Orthorhombic HfZrV2Si4 from first principles

This crystal was derived from HfZrTi2Si4 (Pmm2; itself made from TiSi by substitution) by replacing Ti by V.

Method
PBEsol: plane-wave DFT (GPAW), gave the structure

Computing times, on virtual CPUs of a shared server
Method | k-points | One run
PBEsol (GPAW) | 11×5×9 | 4.5 min on 2 CPUs
One run is the wall time to compute the 8-atom cell from scratch, at fixed geometry with those k-points, plus any analysis of its bands, orbitals and charges, which differs between methods.

A machine-learned potential finds that this structure, once disturbed, distorts and gains at least 292 meV per atom. The density of states is a broadened average over interpolated bands, and can be 20% or more from the value at the Fermi level itself.

Properties
Property | PBEsol
Formation energy (eV/atom) | −0.409
Volume per atom (Å³) | 14.93
Density of states at E_F (states/eV per atom) | 0.57

It has no band gap in PBEsol, and the states at the Fermi level are mainly V d. The machine-learned potential PET-MAD-S 1.6 has no result, as it relaxes the crystal to another structure.

Structure
The crystal is orthorhombic, Pmmm (No. 47), with a = 3.629 Å, b = 4.427 Å, c = 7.436 Å. Its sites are Si 2q (0, 0, 0.227), 2t (1/2, 1/2, 0.227); V 1b (1/2, 0, 0), 1e (0, 1/2, 0); Zr 1d (1/2, 0, 1/2); Hf 1g (0, 1/2, 1/2).